Relaxed structures: BaTeF6

A uniaxial stress strained BaTeF6 along [010]. Positive strain is tensile. The atoms and the rest of the lattice relaxed, so that the only stress is the imposed one.

BaTeF6 (Fdd2), relaxed in r2SCAN (VASP):
{"group": "Fdd2", "cell": {"a": 15.07, "b": 15.206, "c": 8.908}, "sites": [["Ba", "16b", 0.0766, 0.1166, 0.1705], ["F", "16b", 0.0049, 0.1582, 0.8758], ["F", "16b", 0.0179, 0.3927, 0.9226], ["F", "16b", 0.0834, 0.4482, 0.632], ["F", "16b", 0.0844, 0.2661, 0.6645], ["F", "16b", 0.0905, 0.4575, 0.1397], ["F", "16b", 0.1102, 0.2991, 0.1259], ["Te", "16b", 0.106, 0.1432, 0.7301]]}

BaTeF6 (Fdd2), relaxed in PBEsol (VASP):
{"group": "Fdd2", "cell": {"a": 15.066, "b": 15.119, "c": 8.897}, "sites": [["Ba", "16b", 0.0774, 0.1146, 0.1708], ["F", "16b", 0.0052, 0.156, 0.877], ["F", "16b", 0.0164, 0.3901, 0.9224], ["F", "16b", 0.082, 0.4471, 0.6307], ["F", "16b", 0.0841, 0.2649, 0.6611], ["F", "16b", 0.0895, 0.4584, 0.1398], ["F", "16b", 0.1091, 0.2974, 0.1289], ["Te", "16b", 0.1066, 0.1414, 0.7305]]}

BaTeF6 (Fdd2), -2% uniaxial strain along [010], relaxed in r2SCAN (VASP):
{"group": "Fdd2", "cell": {"a": 14.898, "b": 15.106, "c": 8.983}, "sites": [["Ba", "16b", 0.1175, 0.4242, 0.5778], ["F", "16b", 0.017, 0.3342, 0.3373], ["F", "16b", 0.0415, 0.091, 0.6127], ["F", "16b", 0.0477, 0.3621, 0.8723], ["F", "16b", 0.0521, 0.0835, 0.1171], ["F", "16b", 0.0904, 0.2459, 0.6249], ["F", "16b", 0.1095, 0.0199, 0.8275], ["Te", "16b", 0.1078, 0.1455, 0.7694]]}

BaTeF6 (Fdd2), -2% uniaxial strain along [010], relaxed in PBEsol (VASP):
{"group": "Fdd2", "cell": {"a": 14.817, "b": 15.082, "c": 8.993}, "sites": [["Ba", "16b", 0.1159, 0.4238, 0.5773], ["F", "16b", 0.0159, 0.3331, 0.3404], ["F", "16b", 0.0399, 0.0903, 0.6127], ["F", "16b", 0.0465, 0.3602, 0.8695], ["F", "16b", 0.0528, 0.0824, 0.119], ["F", "16b", 0.093, 0.2458, 0.6233], ["F", "16b", 0.1109, 0.0185, 0.8281], ["Te", "16b", 0.1093, 0.145, 0.7686]]}

BaTeF6 (Fdd2), -1% uniaxial strain along [010], relaxed in r2SCAN (VASP):
{"group": "Fdd2", "cell": {"a": 15.05, "b": 15.086, "c": 8.944}, "sites": [["Ba", "16b", 0.1171, 0.4238, 0.5788], ["F", "16b", 0.0166, 0.3342, 0.3363], ["F", "16b", 0.042, 0.0907, 0.6115], ["F", "16b", 0.0483, 0.3609, 0.8732], ["F", "16b", 0.0519, 0.0835, 0.1175], ["F", "16b", 0.0913, 0.2454, 0.6245], ["F", "16b", 0.1083, 0.0188, 0.8274], ["Te", "16b", 0.1073, 0.1446, 0.7696]]}

BaTeF6 (Fdd2), -1% uniaxial strain along [010], relaxed in PBEsol (VASP):
{"group": "Fdd2", "cell": {"a": 14.968, "b": 15.073, "c": 8.94}, "sites": [["Ba", "16b", 0.1153, 0.4231, 0.5784], ["F", "16b", 0.0154, 0.3336, 0.3396], ["F", "16b", 0.0408, 0.0898, 0.6114], ["F", "16b", 0.0469, 0.3596, 0.8703], ["F", "16b", 0.0529, 0.0822, 0.119], ["F", "16b", 0.0936, 0.2453, 0.6232], ["F", "16b", 0.1104, 0.0173, 0.8278], ["Te", "16b", 0.109, 0.1441, 0.7692]]}

BaTeF6 (Fdd2), +1% uniaxial strain along [010], relaxed in r2SCAN (VASP):
{"group": "Fdd2", "cell": {"a": 15.055, "b": 15.354, "c": 8.876}, "sites": [["Ba", "16b", 0.0769, 0.116, 0.1698], ["F", "16b", 0.0052, 0.1579, 0.8763], ["F", "16b", 0.0173, 0.3936, 0.9226], ["F", "16b", 0.0834, 0.4483, 0.6314], ["F", "16b", 0.0845, 0.2658, 0.6653], ["F", "16b", 0.0902, 0.457, 0.1407], ["F", "16b", 0.1096, 0.2999, 0.125], ["Te", "16b", 0.1065, 0.1438, 0.73]]}

BaTeF6 (Fdd2), +1% uniaxial strain along [010], relaxed in PBEsol (VASP):
{"group": "Fdd2", "cell": {"a": 15.065, "b": 15.27, "c": 8.848}, "sites": [["Ba", "16b", 0.0781, 0.1137, 0.1701], ["F", "16b", 0.0057, 0.1559, 0.8771], ["F", "16b", 0.0155, 0.39, 0.9225], ["F", "16b", 0.0817, 0.4468, 0.6307], ["F", "16b", 0.0848, 0.2642, 0.6615], ["F", "16b", 0.0889, 0.4573, 0.1409], ["F", "16b", 0.1091, 0.2978, 0.1283], ["Te", "16b", 0.1073, 0.1416, 0.73]]}

BaTeF6 (Fdd2), +2% uniaxial strain along [010], relaxed in r2SCAN (VASP):
{"group": "Fdd2", "cell": {"a": 15.042, "b": 15.506, "c": 8.848}, "sites": [["Ba", "16b", 0.0771, 0.1154, 0.1693], ["F", "16b", 0.0053, 0.1578, 0.8768], ["F", "16b", 0.0168, 0.3948, 0.9225], ["F", "16b", 0.0834, 0.4484, 0.6306], ["F", "16b", 0.0846, 0.2656, 0.666], ["F", "16b", 0.0901, 0.4568, 0.1418], ["F", "16b", 0.1091, 0.301, 0.1241], ["Te", "16b", 0.1069, 0.1445, 0.73]]}

BaTeF6 (Fdd2), +2% uniaxial strain along [010], relaxed in PBEsol (VASP):
{"group": "Fdd2", "cell": {"a": 15.069, "b": 15.421, "c": 8.805}, "sites": [["Ba", "16b", 0.0788, 0.1125, 0.1696], ["F", "16b", 0.0062, 0.156, 0.8773], ["F", "16b", 0.0148, 0.3901, 0.9226], ["F", "16b", 0.0813, 0.4464, 0.6302], ["F", "16b", 0.0857, 0.2637, 0.6618], ["F", "16b", 0.0884, 0.4565, 0.1421], ["F", "16b", 0.109, 0.2984, 0.1278], ["Te", "16b", 0.1079, 0.142, 0.7297]]}

BaTeF6 (Fdd2), +2% uniaxial strain along [010], other dimensions held, relaxed in r2SCAN (VASP):
{"group": "Fdd2", "cell": {"a": 15.07, "b": 15.506, "c": 8.906}, "sites": [["Ba", "16b", 0.0767, 0.1152, 0.1698], ["F", "16b", 0.0051, 0.1577, 0.878], ["F", "16b", 0.0183, 0.395, 0.9214], ["F", "16b", 0.0834, 0.4485, 0.629], ["F", "16b", 0.0842, 0.2652, 0.6661], ["F", "16b", 0.0905, 0.4571, 0.1412], ["F", "16b", 0.1089, 0.3011, 0.1243], ["Te", "16b", 0.1061, 0.1444, 0.7314]]}

BaTeF6 (Fdd2), +2% uniaxial strain along [010], other dimensions held, relaxed in PBEsol (VASP):
{"group": "Fdd2", "cell": {"a": 15.065, "b": 15.421, "c": 8.897}, "sites": [["Ba", "16b", 0.078, 0.1126, 0.17], ["F", "16b", 0.0058, 0.1563, 0.879], ["F", "16b", 0.0163, 0.3912, 0.921], ["F", "16b", 0.0815, 0.447, 0.6275], ["F", "16b", 0.0853, 0.2635, 0.6626], ["F", "16b", 0.0886, 0.457, 0.1415], ["F", "16b", 0.1084, 0.2988, 0.1276], ["Te", "16b", 0.1071, 0.1422, 0.7319]]}
